Magnetic moments of La8Co4O17 (C2)

The starting structure is that of La8Ni4O17 (C2), with Ni replaced by Co.

Method
VASP relaxed the atoms and the lattice in PBE+U, with PBE PAW potentials (O, Co, La), a 520 eV cutoff, Gaussian smearing of 0.05 eV, U = 3.32 eV on Co d and 3×3×4 k-points along the computed cell's own vectors. r2SCAN was run once at that geometry, with no U, from the same starting spins. The spins are collinear and spin–orbit coupling is left out, so no moment has an orbital part. An atom's moment is the part within a sphere round it, so the atoms' moments needn't add up to the cell's. In a test, such moments on V to Ni lay typically 0.2 to 0.4 μB from measured ordered moments. In a test, a search of spin orders like the one below ended with antiparallel spins for three in four known antiferromagnets, and with parallel ones for seven in eight ferromagnets.

Computing times, on virtual CPUs of a shared server
Method | k-points | Work | Runs | Total CPU time
PBE+U (VASP) | 3×3×4 | 1 cell of 29 atoms, relaxed | 24 | 96 h
r2SCAN (VASP) | 3×3×4 | 1 cell of 29 atoms, fixed geometry | 1 | 15 h
A total includes any relaxation, mostly from another method's geometry, and further runs for band edges, spin states, other properties or references, whose cells and meshes can differ.

The PBE+U formation energy is against the pure elements, each relaxed by the same method but with no U on Co. It includes the fitted corrections of Wang et al. (2021) that the Materials Project uses: −0.687 eV for each O and −1.638 eV for each Co. In a test on known compounds, such values lay typically 0.05 eV per atom from measured enthalpies, and over 0.18 in one case of ten. It doesn't show whether the crystal is stable against other compounds.

Structure
The crystal is monoclinic, C2 (No. 5), with a = 11.200 Å, b = 10.896 Å, c = 7.001 Å, β = 114.1°. These and the sites are of the conventional cell, and the computed one has 29 atoms.

Element | Site | Position | Spin moment in PBE+U (μB) | Spin moment in r2SCAN (μB)
O | 4c | 0.3781, 0.3682, 0.0252 | 0.00 | 0.03
O | 4c | 0.3058, 0.2170, 0.3411 | 0.06 | 0.06
O | 4c | 0.0860, 0.4949, 0.3432 | 0.02 | 0.04
O | 4c | 0.1788, 0.2564, 0.6435 | 0.06 | 0.07
O | 4c | 0.3756, 0.1242, 0.0083 | 0.01 | 0.06
O | 4c | 0.3837, 0.6214, 0.0575 | 0.02 | 0.05
O | 2b | 0, 0.8773, 1/2 | 0.00 | 0.00
O | 4c | 0.1297, 0.3667, 0.0054 | 0.01 | 0.04
O | 4c | 0.1256, 0.0149, 0.3305 | 0.02 | 0.04
Co | 2a | 0, 0.9994, 0 | 2.56 | 2.49
Co | 2a | 0, 0.4965, 0 | 2.55 | 2.48
Co | 4c | 0.2516, 0.7434, 0.0091 | 2.16 | 2.06
La | 4c | 0.0722, 0.7508, 0.2888 | 0.01 | 0.00
La | 4c | 0.0819, 0.2427, 0.2810 | 0.01 | 0.00
La | 4c | 0.1805, 0.4961, 0.7202 | 0.00 | 0.00
La | 4c | 0.3162, 0.4896, 0.2920 | 0.01 | 0.00

Results
Property | Method and value
Net spin moment of the 29-atom cell | PBE+U gives 10.00 μB, r2SCAN gives 10.00 μB
Formation energy | PBE+U gives −3.044 eV/atom
Volume | PBE+U gives 13.45 Å³ per atom

In PBE+U the state given has parallel spins, and a gap at the computed k-points. Its spins started with sizes of 4 μB on Co. The crystal was first relaxed from a start with parallel spins, and two other patterns of signs were then tried at that geometry. The first state is the one given. The nearest other had antiparallel spins that don't cancel, with a net moment of 4.00 μB for this cell, and lay 55 meV per atom of Co above it. An order that wasn't tried may lie lower. The same was done from low starting moments on Co, which ended 50 meV per atom higher, with up to 0.9 μB on Co. The relaxation kept the symmetry of the atoms and their starting spins. Any distortions of under 0.02 Å were then averaged out.